MnCo2 (Cmcm)

The starting structure is a calculated one from the Alexandria database (agm003196854).

We optimised the atoms and lattice with plane-wave PBEsol, keeping the symmetry. We then ran the hybrid HSE06 on the result. For comparison we relaxed it with the machine-learned potential PET-OMat-S and r2SCAN.

Computing times, on virtual CPUs of a shared AMD EPYC server
Method | k-points | One run
PBEsol | 15×10×15 | 82 s on 1 CPU
r2SCAN | 15×10×15 | 84 s on 1 CPU
HSE06 | 14×10×14 | 1.9 min on 16 CPUs
PET-OMat-S | n/a | under 1 s on 1 CPU
PBEsol+DMFT (w2dynamics) | 14×10×14 | not given
One run is the wall time to compute the 6-atom cell from scratch, at fixed geometry with those k-points, plus any analysis of its bands, orbitals and charges, which differs between methods. DMFT's k-points and times are for primitive cells, which can have fewer atoms, and one run covers its bands and all the iterations of its loop.

The properties listed below are for a state with no moment on Co or Mn. The formation energy's elemental references include antiferromagnetic fcc Mn. HSE06 tends to make a metal's bands too wide and its moments too large, so a GGA is often nearer to measurement. The density of states is a broadened average over interpolated bands, and can be 20% or more from the value at the Fermi level itself.

data_MnCo2
_symmetry_space_group_name_H-M 'Cmcm'
_symmetry_Int_Tables_number 63
_cell_length_a 2.422
_cell_length_b 12.696
_cell_length_c 3.88
_cell_angle_alpha 90
_cell_angle_beta 90
_cell_angle_gamma 90
loop_
_atom_site_label
_atom_site_fract_x
_atom_site_fract_y
_atom_site_fract_z
Mn1 0 0.1123 0.75
Co1 0 0.5541 0.25
Co2 0 0.223 0.25

Property | PBEsol | HSE06 | PET-OMat-S | r2SCAN
Formation energy (eV/atom) | −0.028 | n/a | 0.022 | 0.362
Volume per atom (Å³) | 9.94 | n/a | 10.48 | 10.00
Bulk modulus (GPa) | 306 | n/a | 61 | 304
Density of states at E_F (states/eV per atom) | 1.17 | 0.66 | n/a | 1.09
Shear modulus (GPa) | 165 | n/a | 113 | 161
Debye temperature from elasticity (K) | 639 | n/a | 517 | 631
Highest phonon at Γ (cm⁻¹) | 334 | n/a | 281 | 325

It has no band gap in PBEsol, and the states at the Fermi level are mainly Co d and Mn d. It has none in HSE06 either. The force field MEAM disagrees on the shear modulus, giving 65 GPa. Dynamical mean-field theory (PBEsol+DMFT in w2dynamics; U = 7.3 eV and J = 0.88 eV on Co d; U = 6 eV and J = 0.76 eV on Mn d) describes the paramagnet at 600 K. Such results depend on U and J. The paramagnet is a Fermi liquid. It has a mass enhancement of 1.6 and no large unscreened d moment.

At 0 K, PBEsol finds no imaginary vibration at the zone centre.